Computed properties of CsKMgPb (Ama2)

CsKMgPb was built from CsKMgPb (P21/m) by relaxing it anew from a structure of space group Ama2.

Structure relaxed by r2SCAN in the program VASP. Relaxed separately: PBEsol (VASP), the machine-learned potential PET-OMAD-S and SCAN (VASP).

Computing times, on virtual CPUs of a shared AMD EPYC server
Method | k-points | One run
r2SCAN (VASP) | 5×5×5 | 3.6 min on 2 CPUs
PBEsol (VASP) | 5×5×5 | 2.6 min on 1 CPU
SCAN (VASP) | 5×5×5 | 3.6 min on 6 CPUs
r2SCAN-L (VASP) | 5×5×5 | 11 min on 16 CPUs
HSE06 (VASP) | 6×6×6 | 26 min on 16 CPUs
PET-OMAD-S | n/a | under 1 s on 1 CPU
One run is the wall time to compute the 8-atom cell from scratch, at fixed geometry with those k-points, plus any analysis of its bands, orbitals and charges, which differs between methods. HSE06 (VASP) takes its exact exchange from every second k-point along each axis.

Spin-orbit coupling is left out of the properties listed below, though the crystal holds Pb. The density of states is a broadened average over interpolated bands, and can be 20% or more from the value at the Fermi level itself.

The crystal is orthorhombic (Ama2). Its primitive cell in extended XYZ format, in Å:
8
Lattice="6.7891 0 0 0 4.527 5.8482 0 -4.527 5.8482" pbc="T T T"
Mg 0 0 3.803
Mg 3.395 0 3.803
K 1.697 -1.247 7.699
K 5.092 1.247 7.699
Cs 1.697 3.288 5.823
Cs 5.092 -3.288 5.823
Pb 1.697 -2.264 3.907
Pb 5.092 2.264 3.907

Property | r2SCAN | PBEsol | PET-OMAD-S | SCAN
Band gap (eV) | 0.22 | 0.00 | n/a | 0.06
Formation energy (eV/atom) | −0.231 | −0.129 | −0.138 | −0.254
Volume per atom (Å³) | 44.93 | 43.18 | 43.14 | 44.30
Bulk modulus (GPa) | 12 | 12 | 11 | n/a
Density of states at E_F (states/eV per atom) | n/a | 0.40 | n/a | n/a
Shear modulus (GPa) | 5 | 5 | 6 | n/a
Debye temperature from elasticity (K) | 112 | 112 | 117 | n/a

At 0 K, PET-OMAD-S finds no imaginary vibration in a supercell of 64 atoms. In r2SCAN another structure, of space group P21/m, lies 10 meV/atom lower.